Computed properties of NaLaHfSnO6 (I-4)

NaLaHfSnO6 was modelled from NaLaZr2O6 (I-42m; itself made from SrZrO3 by substitution) by replacing Zr by Hf, then replacing 50% of the Hf by Sn in an ordered pattern.

We optimised the atoms and lattice with plane-wave r2SCAN in VASP, keeping the symmetry. We then ran the hybrid HSE03 (VASP) on the result. For comparison we relaxed it with PBEsol (VASP) and the machine-learned potential SevenNet-0.

Computing times, on virtual CPUs of a shared Intel Xeon server
Method | k-points | One run
r2SCAN (VASP) | 6×6×6 | not given
r2SCAN (GPAW) | 6×6×6 | 21 min on 8 CPUs
PBEsol (VASP) | 6×6×6 | not given
SCAN (GPAW) | 6×6×6 | 21 min on 8 CPUs
HSE03 (VASP) | 3×3×3 | not given
SevenNet-0 | n/a | under 1 s on 1 CPU
One run is the wall time to compute the 10-atom cell from scratch, at fixed geometry with those k-points, plus any analysis of its bands, orbitals and charges, which differs between methods.

A machine-learned potential finds that this structure, once disturbed, distorts and gains at least 14 meV per atom.

The crystal is tetragonal (I-4). Its primitive cell in POSCAR format:
NaLaHfSnO6
1.0
-2.8216 2.8216 4.0917
2.8216 -2.8216 4.0917
2.8216 2.8216 -4.0917
O Na Sn Hf La
6 1 1 1 1
Direct
0.9471 0.9477 0.3744
0.4273 0.0529 0.0006
0.0523 0.4268 0.9994
0.5732 0.5727 0.6256
0.9998 0.4998 0.5
0.5002 0.0002 0.5
0.5 0.5 0
0.75 0.25 0.5
0.25 0.75 0.5
0 0 0

La has 8 O at 2.47 to 2.82 Å.

At 0 K, PBEsol finds it unstable, with imaginary vibration at the zone centre (down to 121i cm⁻¹).

Property | Method and value
Band gap (eV) | r2SCAN gives 4.82, HSE03 gives 5.58, PBEsol gives 4.02
Formation energy (eV/atom) | r2SCAN gives −2.998, PBEsol gives −2.792, SevenNet-0 gives −2.724
Volume per atom (Å³) | r2SCAN gives 13.03, PBEsol gives 12.97, SevenNet-0 gives 13.37
Harmonic-mean electron mass (m_e) | PBEsol gives 0.601

In r2SCAN the gap is nearly direct; the valence edge is mainly O p.